Relaxed structures: Cs3RbAu2P2

In Cs3RbAu2P2, a fraction x of the Cs atoms was replaced by K. Every composition used one cell of 8 atoms with 3 of these sites, and the atoms and the lattice relaxed.

Cs3RbAu2P2 (Pm), relaxed in LDA (VASP):
{"group": "Pm", "cell": {"a": 6.364, "b": 6.26, "c": 6.559, "beta": 108.71}, "sites": [["Au", "2c", 0.5241, 0.249, 0.1847], ["Cs", "1a", 0.3394, 0, 0.6658], ["Cs", "1a", 0.9897, 0, 0.0045], ["Cs", "1b", 0.0579, 0.5, 0.3572], ["P", "1a", 0.7577, 0, 0.4272], ["P", "1b", 0.3036, 0.5, 0.9352], ["Rb", "1b", 0.7109, 0.5, 0.6894]]}

Cs3RbAu2P2 (Pm), relaxed in WC (SIESTA):
{"group": "Pm", "cell": {"a": 6.42, "b": 6.379, "c": 6.611, "beta": 108.27}, "sites": [["Au", "2c", 0.5245, 0.2492, 0.184], ["Cs", "1a", 0.3407, 0, 0.6645], ["Cs", "1a", 0.9905, 0, 0.0055], ["Cs", "1b", 0.0572, 0.5, 0.3557], ["P", "1a", 0.7594, 0, 0.4272], ["P", "1b", 0.301, 0.5, 0.9343], ["Rb", "1b", 0.7096, 0.5, 0.6936]]}

Cs2KRbAu2P2 (Pm), relaxed in r2SCAN (our DFT code):
{"group": "Pm", "cell": {"a": 6.419, "b": 6.559, "c": 6.566, "beta": 108.34}, "sites": [["Au", "2c", 0.1846, 0.2507, 0.5196], ["Cs", "1a", 0.6517, 0, 0.3493], ["Cs", "1b", 0.3679, 0.5, 0.0397], ["K", "1a", 0.0012, 0, 0.0214], ["P", "1a", 0.3931, 0, 0.7669], ["P", "1b", 0.9518, 0.5, 0.2902], ["Rb", "1b", 0.7139, 0.5, 0.7007]]}

Cs2KRbAu2P2 (Pm), relaxed in PBEsol (our DFT code):
{"group": "Pm", "cell": {"a": 6.367, "b": 6.377, "c": 6.482, "beta": 107.79}, "sites": [["Au", "2c", 0.1844, 0.251, 0.5202], ["Cs", "1a", 0.6516, 0, 0.3467], ["Cs", "1b", 0.368, 0.5, 0.043], ["K", "1a", 0.0023, 0, 0.0168], ["P", "1a", 0.3989, 0, 0.7702], ["P", "1b", 0.9457, 0.5, 0.2877], ["Rb", "1b", 0.7136, 0.5, 0.7026]]}

Cs2KRbAu2P2 (Pm), relaxed in LDA (VASP):
{"group": "Pm", "cell": {"a": 6.263, "b": 6.2, "c": 6.419, "beta": 107.38}, "sites": [["Au", "2c", 0.1855, 0.2514, 0.5196], ["Cs", "1a", 0.6494, 0, 0.3466], ["Cs", "1b", 0.3684, 0.5, 0.0422], ["K", "1a", 0.0004, 0, 0.0198], ["P", "1a", 0.403, 0, 0.7754], ["P", "1b", 0.9414, 0.5, 0.2817], ["Rb", "1b", 0.7152, 0.5, 0.7026]]}

Cs2KRbAu2P2 (Pm), relaxed in r2SCAN+SOC (our DFT code):
{"group": "Pm", "cell": {"a": 6.417, "b": 6.561, "c": 6.561, "beta": 108.5}, "sites": [["Au", "2c", 0.1846, 0.2507, 0.5195], ["Cs", "1a", 0.6517, 0, 0.3495], ["Cs", "1b", 0.3678, 0.5, 0.0395], ["K", "1a", 0.0015, 0, 0.0219], ["P", "1a", 0.3917, 0, 0.7657], ["P", "1b", 0.953, 0.5, 0.2913], ["Rb", "1b", 0.7138, 0.5, 0.7004]]}

Cs2KRbAu2P2 (Pm), relaxed in HSE06 (VASP):
{"group": "Pm", "cell": {"a": 6.462, "b": 6.639, "c": 6.554, "beta": 108.37}, "sites": [["Au", "2c", 0.183, 0.2503, 0.5207], ["Cs", "1a", 0.652, 0, 0.3464], ["Cs", "1b", 0.3684, 0.5, 0.0437], ["K", "1a", 0.0018, 0, 0.0138], ["P", "1a", 0.392, 0, 0.763], ["P", "1b", 0.9535, 0.5, 0.295], ["Rb", "1b", 0.7148, 0.5, 0.7041]]}

Cs2KRbAu2P2 (Pm), relaxed in WC (SIESTA):
{"group": "Pm", "cell": {"a": 6.35, "b": 6.33, "c": 6.46, "beta": 107.32}, "sites": [["Au", "2c", 0.1844, 0.2505, 0.5205], ["Cs", "1a", 0.6519, 0, 0.3478], ["Cs", "1b", 0.3656, 0.5, 0.045], ["K", "1a", 0.0019, 0, 0.0108], ["P", "1a", 0.4068, 0, 0.7765], ["P", "1b", 0.9392, 0.5, 0.2828], ["Rb", "1b", 0.7145, 0.5, 0.7036]]}

CsK2RbAu2P2 (Pm), relaxed in r2SCAN (our DFT code):
{"group": "Pm", "cell": {"a": 6.289, "b": 6.424, "c": 6.418, "beta": 107.3}, "sites": [["Au", "2c", 0.5314, 0.2521, 0.179], ["Cs", "1a", 0.9956, 0, 0.0022], ["K", "1a", 0.3421, 0, 0.6672], ["K", "1b", 0.055, 0.5, 0.355], ["P", "1a", 0.7473, 0, 0.4302], ["P", "1b", 0.2926, 0.5, 0.9402], ["Rb", "1b", 0.712, 0.5, 0.6959]]}

CsK2RbAu2P2 (Pm), relaxed in PBEsol (our DFT code):
{"group": "Pm", "cell": {"a": 6.247, "b": 6.281, "c": 6.351, "beta": 106.95}, "sites": [["Au", "2c", 0.469, 0.2513, 0.8212], ["Cs", "1a", 0.0043, 0, 0], ["K", "1a", 0.6567, 0, 0.3369], ["K", "1b", 0.9451, 0.5, 0.6432], ["P", "1a", 0.2471, 0, 0.5676], ["P", "1b", 0.712, 0.5, 0.0603], ["Rb", "1b", 0.2893, 0.5, 0.3009]]}

CsK2RbAu2P2 (Pm), relaxed in r2SCAN+SOC (our DFT code):
{"group": "Pm", "cell": {"a": 6.287, "b": 6.417, "c": 6.418, "beta": 107.43}, "sites": [["Au", "2c", 0.4685, 0.2523, 0.821], ["Cs", "1a", 0.0047, 0, 0.9977], ["K", "1a", 0.6577, 0, 0.3323], ["K", "1b", 0.9449, 0.5, 0.6453], ["P", "1a", 0.2539, 0, 0.5708], ["P", "1b", 0.7064, 0.5, 0.0589], ["Rb", "1b", 0.288, 0.5, 0.3042]]}

K3RbAu2P2 (Pm), relaxed in LDA (VASP):
{"group": "Pm", "cell": {"a": 6.009, "b": 5.997, "c": 6.122, "beta": 105.58}, "sites": [["Au", "2c", 0.1786, 0.2489, 0.5259], ["K", "1a", 0.6497, 0, 0.3474], ["K", "1a", 0.9971, 0, 0.0074], ["K", "1b", 0.3663, 0.5, 0.0454], ["P", "1a", 0.4279, 0, 0.7826], ["P", "1b", 0.9373, 0.5, 0.2664], ["Rb", "1b", 0.7132, 0.5, 0.7066]]}

K3RbAu2P2 (Pm), relaxed in r2SCAN+SOC (our DFT code):
{"group": "Pm", "cell": {"a": 6.146, "b": 6.242, "c": 6.257, "beta": 106.3}, "sites": [["Au", "2c", 0.1786, 0.2485, 0.5255], ["K", "1a", 0.6504, 0, 0.3483], ["K", "1a", 0.9971, 0, 0.0086], ["K", "1b", 0.3663, 0.5, 0.0442], ["P", "1a", 0.42, 0, 0.7753], ["P", "1b", 0.9456, 0.5, 0.274], ["Rb", "1b", 0.7123, 0.5, 0.706]]}

K3RbAu2P2 (Pm), relaxed in HSE06 (VASP):
{"group": "Pm", "cell": {"a": 6.189, "b": 6.322, "c": 6.281, "beta": 106.53}, "sites": [["Au", "2c", 0.179, 0.2489, 0.5256], ["K", "1a", 0.6487, 0, 0.3456], ["K", "1a", 0.9966, 0, 0.0044], ["K", "1b", 0.3669, 0.5, 0.0489], ["P", "1a", 0.4189, 0, 0.7723], ["P", "1b", 0.9464, 0.5, 0.2768], ["Rb", "1b", 0.7133, 0.5, 0.7083]]}

K3RbAu2P2 (Pm), relaxed in WC (SIESTA):
{"group": "Pm", "cell": {"a": 6.113, "b": 6.156, "c": 6.209, "beta": 106.23}, "sites": [["Au", "2c", 0.1788, 0.249, 0.5259], ["K", "1a", 0.649, 0, 0.3478], ["K", "1a", 0.9991, 0, 0.0045], ["K", "1b", 0.3648, 0.5, 0.0488], ["P", "1a", 0.4287, 0, 0.7824], ["P", "1b", 0.9367, 0.5, 0.2668], ["Rb", "1b", 0.7127, 0.5, 0.7052]]}
